Computed properties of ReSSe (R3m)

This crystal was derived from MoSSe (R3m; itself made from MoS2 by substitution) by replacing Mo by Re.

PBE+D3(BJ): plane-wave DFT (VASP), gave the structure

Computing times, on virtual CPUs of a shared server
Method | k-points | One run
PBE+D3(BJ) (VASP) | 14×14×14 | 2.7 min on 2 CPUs
r2SCAN+rVV10 (VASP) | 14×14×14 | 7.7 min on 4 CPUs
One run is the wall time to compute the 3-atom cell from scratch, at fixed geometry with those k-points, plus any analysis of its bands, orbitals and charges, which differs between methods.

A machine-learned potential finds that this structure, once disturbed, distorts and gains at least 63 meV per atom. The density of states is a broadened average over interpolated bands, and can be 20% or more from the value at the Fermi level itself. The formation energy's elemental references include the S8 molecule. The Fermi velocity is from interpolated bands, which at times puts it 10 to 20% too low.

The crystal is trigonal (R3m). Its primitive cell in extended XYZ format, in Å:
3
Lattice="1.5667 0.9046 6.3065 -1.5667 0.9046 6.3065 0 -1.8091 6.3065" pbc="T T T"
S 0 0 14.247
Se 0 0 10.88
Re 0 0 0.112

Method | Formation energy (eV/atom) | Volume per atom (Å³) | Density of states at E_F (states/eV per atom) | Mean Fermi velocity (10⁵ m/s)
PBE+D3(BJ) | −0.250 | 17.88 | 0.70 | 3.7

It has no band gap in PBE+D3(BJ), and the states at the Fermi level are mainly Re d.